Relaxed structures: InGa6As3Sb4

One point defect at a time was put into InGa6As3Sb4: Ga vacancy (site 4 of 6); Sb vacancy (site 1 of 4). The perfect cell has 28 atoms. Its lattice was held, and the atoms relaxed.

InGa6As3Sb4 (Imm2), relaxed in r2SCAN:
{"group": "Imm2", "cell": {"a": 4.241, "b": 4.243, "c": 41.946}, "sites": [["As", "2b", 0, 0.5, 0.1845], ["As", "2b", 0, 0.5, 0.3125], ["As", "2b", 0, 0.5, 0.7485], ["Ga", "2a", 0, 0, 0.0037], ["Ga", "2a", 0, 0, 0.1523], ["Ga", "2a", 0, 0, 0.2805], ["Ga", "2a", 0, 0, 0.5781], ["Ga", "2a", 0, 0, 0.7165], ["Ga", "2a", 0, 0, 0.8448], ["In", "2a", 0, 0, 0.4242], ["Sb", "2b", 0, 0.5, 0.0409], ["Sb", "2b", 0, 0.5, 0.4668], ["Sb", "2b", 0, 0.5, 0.6151], ["Sb", "2b", 0, 0.5, 0.8817]]}

InGa6As3Sb4 (Imm2), relaxed in PBEsol:
{"group": "Imm2", "cell": {"a": 4.232, "b": 4.233, "c": 41.761}, "sites": [["As", "2b", 0, 0.5, 0.1874], ["As", "2b", 0, 0.5, 0.3155], ["As", "2b", 0, 0.5, 0.7515], ["Ga", "2a", 0, 0, 0.1553], ["Ga", "2a", 0, 0, 0.2835], ["Ga", "2a", 0, 0, 0.4219], ["Ga", "2a", 0, 0, 0.7195], ["Ga", "2a", 0, 0, 0.8477], ["Ga", "2a", 0, 0, 0.9964], ["In", "2a", 0, 0, 0.5759], ["Sb", "2b", 0, 0.5, 0.0333], ["Sb", "2b", 0, 0.5, 0.4591], ["Sb", "2b", 0, 0.5, 0.6182], ["Sb", "2b", 0, 0.5, 0.8848]]}

A neutral Ga vacancy (site 4 of 6) in InGa6As3Sb4 (Imm2), 28-atom cell, relaxed in r2SCAN:
27
Lattice="4.2413 4.2427 0 4.2413 -4.2427 0 2.1207 2.1213 -20.9731" pbc="T T T"
Ga 2.121 2.121 -20.793
Ga 6.362 2.121 -20.793
Sb 6.358 0.001 -19.207
Sb 6.366 4.242 -19.207
Ga 4.241 0 -17.611
Ga 4.241 4.243 -17.624
Sb 4.237 2.131 -16.056
Sb 8.487 2.112 -16.056
Ga 2.121 2.121 -14.41
Ga 6.362 2.121 -14.424
As 6.339 0.009 -13.114
As 6.384 4.234 -13.114
Ga 4.241 4.243 -11.894
As 4.249 2.109 -10.671
As 8.475 2.134 -10.671
Ga 2.121 2.121 -9.362
Ga 6.362 2.121 -9.351
As 2.116 0.003 -7.951
As 6.367 -0.003 -7.951
Ga 4.241 0 -6.608
Ga 4.241 4.243 -6.603
Sb 4.242 -2.12 -5.015
Sb 4.241 2.12 -5.015
In 2.121 2.121 -3.215
In 6.362 2.121 -3.217
Sb 2.121 -0.001 -1.387
Sb 6.361 0.001 -1.387

A neutral Ga vacancy (site 4 of 6) in InGa6As3Sb4 (Imm2), 28-atom cell, relaxed in PBEsol:
27
Lattice="4.2333 4.2324 0 4.2333 -4.2324 0 2.1166 2.1162 -20.8804" pbc="T T T"
Ga 2.117 2.116 -20.687
Ga 6.35 2.116 -20.691
Sb 6.335 0.002 -19.099
Sb 6.365 4.23 -19.099
Ga 4.233 0 -17.477
Ga 4.233 4.232 -17.53
Sb 4.227 2.142 -15.938
Sb 8.473 2.09 -15.938
Ga 2.117 2.116 -14.288
Ga 6.35 2.116 -14.307
As 6.271 0.01 -12.981
As 6.428 4.223 -12.981
Ga 4.233 4.232 -11.831
As 4.224 -2.036 -10.7
As 4.242 2.036 -10.7
Ga 2.117 2.116 -9.375
Ga 6.35 2.116 -9.363
As 2.099 0.004 -7.962
As 6.367 -0.004 -7.962
Ga 4.233 0 -6.631
Ga 4.233 4.232 -6.599
Sb 4.231 -2.107 -5.017
Sb 4.236 2.107 -5.017
In 2.117 2.116 -3.216
In 6.35 2.116 -3.208
Sb 2.115 0.004 -1.385
Sb 6.351 -0.004 -1.385

A neutral Sb vacancy (site 1 of 4) in InGa6As3Sb4 (Imm2), 28-atom cell, relaxed in r2SCAN:
27
Lattice="4.2413 4.2427 0 4.2413 -4.2427 0 2.1207 2.1213 -20.9731" pbc="T T T"
Sb 6.298 0.194 -19.47
Sb 6.394 4.435 -19.471
Ga 8.467 0.115 -17.898
Ga 4.226 0.111 -17.804
Sb 4.225 2.245 -16.256
Sb 8.47 2.204 -16.264
Ga 6.349 -2.054 -14.653
Ga 6.346 2.192 -14.662
As 6.345 0.062 -13.276
As 6.354 4.295 -13.272
Ga 4.231 0.032 -11.884
Ga 8.468 0.03 -11.891
As 4.243 -2.104 -10.513
As 4.216 2.141 -10.511
Ga 6.351 2.125 -9.166
Ga 2.109 2.104 -9.089
As 6.347 0.033 -7.767
As 2.111 -0.077 -7.727
Ga 4.263 -0.028 -6.329
Ga 8.436 -0.033 -6.342
Sb 4.716 -2.187 -4.738
Sb 3.724 2.064 -4.725
In 6.346 2.305 -3.293
In 2.096 0.93 -1.889
Sb 6.344 -0.208 -1.736
Ga 4.156 -4.041 -0.103
Ga 4.283 0.202 -0.108

A neutral Sb vacancy (site 1 of 4) in InGa6As3Sb4 (Imm2), 28-atom cell, relaxed in PBEsol:
27
Lattice="4.2333 4.2324 0 4.2333 -4.2324 0 2.1166 2.1162 -20.8804" pbc="T T T"
Sb 6.28 0.185 -19.428
Sb 6.382 4.414 -19.43
Ga 8.448 0.104 -17.86
Ga 4.214 0.102 -17.754
Sb 4.216 2.236 -16.206
Sb 8.454 2.186 -16.215
Ga 6.336 -2.055 -14.599
Ga 6.335 2.181 -14.609
As 6.334 0.059 -13.219
As 6.344 4.279 -13.214
Ga 4.226 0.031 -11.82
Ga 8.453 0.028 -11.829
As 4.241 -2.1 -10.444
As 4.209 2.137 -10.442
Ga 6.343 2.126 -9.098
Ga 2.108 2.099 -9.011
As 6.338 0.039 -7.691
As 2.111 -0.074 -7.643
Ga 8.423 -0.018 -6.264
Ga 4.261 -0.009 -6.245
Sb 4.741 -2.17 -4.652
Sb 3.686 2.075 -4.636
In 6.337 2.333 -3.279
In 2.08 0.935 -1.917
Sb 6.327 -0.224 -1.812
Ga 4.139 -4.043 -0.159
Ga 4.272 0.19 -0.167
